Relaxed structures: IrPt2Ge4

In IrPt2Ge4, every Ge atom was replaced by Al or Si. Each began in the structure of IrPt2Ge4, and the atoms and the lattice relaxed within its symmetry.

IrPt2Ge4 (C2/m), unstable to distortion according to a learned potential, relaxed in PBEsol (VASP):
{"group": "C2/m", "cell": {"a": 12.191, "b": 3.422, "c": 6.251, "beta": 116.23}, "sites": [["Ge", "4i", 0.0864, 0, 0.444], ["Ge", "4i", 0.1398, 0.5, 0.9642], ["Ir", "2a", 0, 0, 0], ["Pt", "4i", 0.2404, 0.5, 0.6917]]}

IrPt2Si4 (C2/m), unstable to distortion according to a learned potential, relaxed in r2SCAN (VASP):
{"group": "C2/m", "cell": {"a": 11.841, "b": 3.334, "c": 6.102, "beta": 116.02}, "sites": [["Ir", "2a", 0, 0, 0], ["Pt", "4i", 0.2376, 0.5, 0.691], ["Si", "4i", 0.0831, 0, 0.4438], ["Si", "4i", 0.1428, 0.5, 0.9689]]}

IrPt2Si4 (C2/m), unstable to distortion according to a learned potential, relaxed in PBEsol (VASP):
{"group": "C2/m", "cell": {"a": 11.849, "b": 3.288, "c": 6.103, "beta": 116.18}, "sites": [["Ir", "2a", 0, 0, 0], ["Pt", "4i", 0.2385, 0.5, 0.6897], ["Si", "4i", 0.0821, 0, 0.4416], ["Si", "4i", 0.143, 0.5, 0.9659]]}

IrPt2Si4 (C2/m), held on the lattice of IrPt2Ge4, relaxed in r2SCAN (VASP):
{"group": "C2/m", "cell": {"a": 12.185, "b": 3.474, "c": 6.256, "beta": 116.14}, "sites": [["Ir", "2a", 0, 0, 0], ["Pt", "4i", 0.2372, 0.5, 0.6974], ["Si", "4i", 0.087, 0, 0.4484], ["Si", "4i", 0.1405, 0.5, 0.9722]]}

IrPt2Si4 (C2/m), held on the lattice of IrPt2Ge4, relaxed in PBEsol (VASP):
{"group": "C2/m", "cell": {"a": 12.191, "b": 3.422, "c": 6.251, "beta": 116.23}, "sites": [["Ir", "2a", 0, 0, 0], ["Pt", "4i", 0.2382, 0.5, 0.6949], ["Si", "4i", 0.0861, 0, 0.4456], ["Si", "4i", 0.1413, 0.5, 0.9705]]}
